Crystal record: TiReS2Se2 (Pm)

This crystal was derived from MoReS2Se2 (Pm; itself made from MoSe2 by substitution) by replacing Mo by Ti.

PBE+D3(BJ): plane-wave DFT (VASP), gave the structure

Computing times, on virtual CPUs of a shared server
Method | k-points | One run
PBE+D3(BJ) (VASP) | 5×10×3 | 2.3 min on 4 CPUs
TPSS (VASP) | 5×10×3 | 5.8 min on 6 CPUs
One run is the wall time to compute the 12-atom cell from scratch, at fixed geometry with those k-points, plus any analysis of its bands, orbitals and charges, which differs between methods.

A machine-learned potential finds that this structure, once disturbed, distorts and gains at least 6 meV per atom. The density of states is a broadened average over interpolated bands, and can be 20% or more from the value at the Fermi level itself. The formation energy's elemental references include the S8 molecule.

Monoclinic, Pm (No. 6), with a = 5.833 Å, b = 3.176 Å, c = 12.246 Å, β = 91.2°
S 1b (0.161, 1/2, 0.1125), 1b (0.847, 1/2, 0.8711), 1a (0.648, 0, 0.1352), 1a (0.337, 0, 0.6286)
Se 1b (0.835, 1/2, 0.6111), 1b (0.171, 1/2, 0.3932), 1a (0.654, 0, 0.3704), 1a (0.347, 0, 0.8883)
Ti 1b (0.167, 1/2, 0.7476), 1a (0.667, 0, 0.7530)
Re 1b (0.871, 1/2, 0.2446), 1a (0.294, 0, 0.2442)

Property | PBE+D3(BJ)
Formation energy (eV/atom) | −0.718
Volume per atom (Å³) | 18.90
Density of states within 0.4 eV of E_F (states/eV per atom) | 0.47

It has no band gap in PBE+D3(BJ), and the states at the Fermi level are mainly Ti d and Re d.